Relaxed structures: CaPdF6

Biaxial strain was applied to CaPdF6 in the (0001) plane. Positive strain is tensile. The atoms and the rest of the lattice relaxed, so that the only stress is the imposed one.

CaPdF6 (R-3), relaxed in PBEsol (VASP):
{"group": "R-3", "cell": {"a": 5.224, "c": 14.545}, "sites": [["Ca", "3b", 0, 0, 0.5], ["F", "18f", 0.0014, 0.7039, 0.9231], ["Pd", "3a", 0, 0, 0]]}

CaPdF6 (R-3), -1% biaxial strain in the (0001) plane, relaxed in PBEsol (VASP):
{"group": "R-3", "cell": {"a": 5.172, "c": 14.653}, "sites": [["Ca", "3b", 0, 0, 0.5], ["F", "18f", 0.0057, 0.3018, 0.9233], ["Pd", "3a", 0, 0, 0]]}

CaPdF6 (R-3), -2% biaxial strain in the (0001) plane, relaxed in PBEsol (VASP):
{"group": "R-3", "cell": {"a": 5.12, "c": 14.765}, "sites": [["Ca", "3b", 0, 0, 0.5], ["F", "18f", 0.0098, 0.3059, 0.9234], ["Pd", "3a", 0, 0, 0]]}

CaPdF6 (R-3), -3% biaxial strain in the (0001) plane, relaxed in PBEsol (VASP):
{"group": "R-3", "cell": {"a": 5.067, "c": 14.885}, "sites": [["Ca", "3b", 0, 0, 0.5], ["F", "18f", 0.0134, 0.7036, 0.9236], ["Pd", "3a", 0, 0, 0]]}

CaPdF6 (R-3), -3% biaxial strain in the (0001) plane, other dimensions held, relaxed in PBEsol (VASP):
{"group": "R-3", "cell": {"a": 5.067, "c": 14.546}, "sites": [["Ca", "3b", 0, 0, 0.5], ["F", "18f", 0.019, 0.6463, 0.5895], ["Pd", "3a", 0, 0, 0]]}
